Relaxed structures: GeSi5N8

In GeSi5N8, one Si atom in 10 (site 2 of 2) was replaced by B, Ga or Sb. All runs used one cell of 28 atoms, in which the atoms and the lattice relaxed.

B substituting for Si (site 2 of 2) in GeSi5N8 (I-4), 1 in 10, relaxed in PBE (Quantum ESPRESSO):
28
Lattice="-0.0007 6.493 0.0066 6.4647 -0.0007 0.0015 -0.0015 -0.0067 -6.5387" pbc="T T T"
Ge 0.07 0.019 -6.525
N 1.486 2.926 -5.897
N 5.064 3.454 -5.9
B 2.442 1.609 -5.72
Si 4.033 4.866 -5.732
N 1.549 0.327 -5.479
N 5.024 6.262 -5.483
Si 0.053 3.219 -4.917
N 3.387 1.752 -4.447
N 3.02 4.74 -4.332
Si 4.794 0.791 -4.106
Si 1.641 5.765 -4.089
N 6.223 1.81 -3.895
N 0.234 4.684 -3.907
Ge 3.213 3.208 -3.333
N 1.803 0.224 -2.624
N 4.63 6.296 -2.627
Si 0.753 1.623 -2.463
Si 5.679 4.866 -2.456
N 1.754 3.013 -2.222
N 4.679 3.451 -2.21
Si 3.211 0.028 -1.572
N 6.212 1.482 -1.058
N 0.239 4.998 -1.039
Si 4.788 2.444 -0.771
Si 1.635 3.967 -0.773
N 3.021 5.05 -0.611
N 3.372 1.434 -0.518

Ga substituting for Si (site 2 of 2) in GeSi5N8 (I-4), 1 in 10, relaxed in PBE (Quantum ESPRESSO):
28
Lattice="-0.0095 6.5594 -0.0081 6.6344 -0.0096 -0.0001 0.0001 0.0082 -6.6175" pbc="T T T"
Ge 6.59 6.548 -6.614
N 1.358 3.196 -5.998
N 5.141 3.495 -5.988
Ga 2.517 1.653 -5.822
Si 4.081 4.92 -5.807
N 1.428 0.114 -5.533
N 5.083 6.333 -5.546
Si 6.6 3.294 -4.972
N 3.068 4.745 -4.38
N 3.614 1.786 -4.263
Si 5 0.792 -4.106
Si 1.623 5.718 -4.136
N 6.442 1.832 -3.943
N 0.194 4.701 -3.918
Ge 3.337 3.272 -3.258
N 1.874 0.205 -2.698
N 4.783 6.305 -2.708
Si 0.834 1.643 -2.497
Si 5.829 4.915 -2.503
N 1.812 3.067 -2.213
N 4.841 3.529 -2.212
Si 3.35 0.003 -1.698
N 6.439 1.487 -1.079
N 0.213 5.104 -1.116
N 3.628 1.428 -0.764
Si 5.003 2.472 -0.837
Si 1.62 4.118 -0.814
N 3.081 5.136 -0.649

Sb substituting for Si (site 2 of 2) in GeSi5N8 (I-4), 1 in 10, spin-polarized, relaxed in PBE (Quantum ESPRESSO):
28
Lattice="-0.0361 6.59 -0.0015 6.731 -0.0364 -0.0288 0.029 0.0015 -6.6761" pbc="T T T"
Ge 6.637 6.53 -6.699
N 1.244 3.355 -6.055
N 5.179 3.47 -6.065
Sb 2.591 1.696 -5.918
Si 4.116 4.91 -5.869
N 1.419 0.04 -5.569
N 5.13 6.338 -5.6
Si 6.628 3.307 -5.012
N 3.097 4.719 -4.424
N 3.723 1.757 -4.194
Si 1.635 5.684 -4.151
Si 5.129 0.756 -4.14
N 6.562 1.817 -3.996
N 0.18 4.712 -3.92
Ge 3.399 3.289 -3.23
N 4.851 6.272 -2.78
N 1.921 0.178 -2.746
Si 0.876 1.629 -2.516
Si 5.909 4.918 -2.547
N 1.851 3.069 -2.192
N 4.933 3.538 -2.242
Si 3.398 6.527 -1.806
N 6.583 1.464 -1.11
N 0.184 5.159 -1.14
N 3.828 1.36 -0.927
Si 5.152 2.472 -0.898
Si 1.594 4.198 -0.841
N 3.096 5.159 -0.671
